Relaxed structures: WMoCrC3

One point defect at a time was put into WMoCrC3: Cr vacancy; Mo vacancy; W-on-Mo antisite. The perfect cell has 24 atoms. Its lattice was held, and the atoms relaxed.

A neutral Cr vacancy in WMoCrC3 (P3m1), 24-atom cell, relaxed in r2SCAN:
{"group": "P3m1", "cell": {"a": 5.721, "c": 8.231}, "sites": [["C", "1c", "2/3", "1/3", 0.1491], ["C", "1c", "2/3", "1/3", 0.5004], ["C", "1c", "2/3", "1/3", 0.8512], ["C", "3d", 0.1665, 0.333, 0.5004], ["C", "3d", 0.1754, 0.3508, 0.1592], ["C", "3d", 0.1765, 0.353, 0.8406], ["Cr", "3d", 0.0119, 0.506, 0.9994], ["Mo", "1a", 0, 0, 0.6843], ["Mo", "3d", 0.5001, 0.0002, 0.6734], ["W", "1a", 0, 0, 0.3164], ["W", "3d", 0.5003, 0.0006, 0.3268]]}

A neutral Cr vacancy in WMoCrC3 (P3m1), 24-atom cell, relaxed in PBEsol:
{"group": "P3m1", "cell": {"a": 5.686, "c": 8.204}, "sites": [["C", "1a", 0, 0, 0.149], ["C", "1a", 0, 0, 0.5007], ["C", "1a", 0, 0, 0.8507], ["C", "3d", 0.0009, 0.5004, 0.5008], ["C", "3d", 0.5086, 0.0173, 0.1582], ["C", "3d", 0.5098, 0.0195, 0.8411], ["Cr", "3d", 0.3439, 0.1719, 0.9993], ["Mo", "1b", "1/3", "2/3", 0.6837], ["Mo", "3d", 0.333, 0.1665, 0.6735], ["W", "1b", "1/3", "2/3", 0.3173], ["W", "3d", 0.3327, 0.1663, 0.3268]]}

A neutral Mo vacancy in WMoCrC3 (P3m1), 24-atom cell, relaxed in r2SCAN:
{"group": "P3m1", "cell": {"a": 5.721, "c": 8.231}, "sites": [["C", "1c", "2/3", "1/3", 0.1522], ["C", "1c", "2/3", "1/3", 0.5036], ["C", "1c", "2/3", "1/3", 0.8408], ["C", "3d", 0.1666, 0.3332, 0.1536], ["C", "3d", 0.1728, 0.3455, 0.4969], ["C", "3d", 0.1745, 0.349, 0.8542], ["Cr", "1a", 0, 0, 0.9888], ["Cr", "3d", 0.5007, 0.0015, 0.998], ["Mo", "3d", 0.0082, 0.5041, 0.672], ["W", "1a", 0, 0, 0.335], ["W", "3d", 0, 0.5, 0.3273]]}

A neutral Mo vacancy in WMoCrC3 (P3m1), 24-atom cell, relaxed in PBEsol:
{"group": "P3m1", "cell": {"a": 5.686, "c": 8.204}, "sites": [["C", "1a", 0, 0, 0.1519], ["C", "1a", 0, 0, 0.5038], ["C", "1a", 0, 0, 0.8419], ["C", "3d", 0.0007, 0.5003, 0.1528], ["C", "3d", 0.5061, 0.0122, 0.4976], ["C", "3d", 0.508, 0.016, 0.853], ["Cr", "1b", "1/3", "2/3", 0.9896], ["Cr", "3d", 0.3322, 0.1661, 0.9982], ["Mo", "3d", 0.3409, 0.1705, 0.6725], ["W", "1b", "1/3", "2/3", 0.3345], ["W", "3d", 0.3331, 0.1666, 0.3275]]}

A neutral W-on-Mo antisite in WMoCrC3 (P3m1), 24-atom cell, relaxed in r2SCAN:
{"group": "P3m1", "cell": {"a": 5.721, "c": 8.231}, "sites": [["C", "1c", "2/3", "1/3", 0.1532], ["C", "1c", "2/3", "1/3", 0.5001], ["C", "1c", "2/3", "1/3", 0.8471], ["C", "3d", 0.1662, 0.3323, 0.8468], ["C", "3d", 0.1662, 0.3325, 0.5002], ["C", "3d", 0.1668, 0.3336, 0.1531], ["Cr", "1a", 0, 0, 0.9998], ["Cr", "3d", 0.0001, 0.5001, 0.9996], ["Mo", "3d", 0.5004, 0.0008, 0.6734], ["W", "1a", 0, 0, 0.3265], ["W", "1a", 0, 0, 0.6733], ["W", "3d", 0.0001, 0.5001, 0.3268]]}

A neutral W-on-Mo antisite in WMoCrC3 (P3m1), 24-atom cell, relaxed in PBEsol:
{"group": "P3m1", "cell": {"a": 5.686, "c": 8.204}, "sites": [["C", "1c", "2/3", "1/3", 0.1527], ["C", "1c", "2/3", "1/3", 0.5005], ["C", "1c", "2/3", "1/3", 0.847], ["C", "3d", 0.1664, 0.3328, 0.8469], ["C", "3d", 0.1664, 0.3328, 0.5005], ["C", "3d", 0.1668, 0.3336, 0.1527], ["Cr", "1a", 0, 0, 0.9997], ["Cr", "3d", 0.0002, 0.5001, 0.9995], ["Mo", "3d", 0.5003, 0.0007, 0.6735], ["W", "1a", 0, 0, 0.3265], ["W", "1a", 0, 0, 0.6734], ["W", "3d", 0.0001, 0.5001, 0.3269]]}
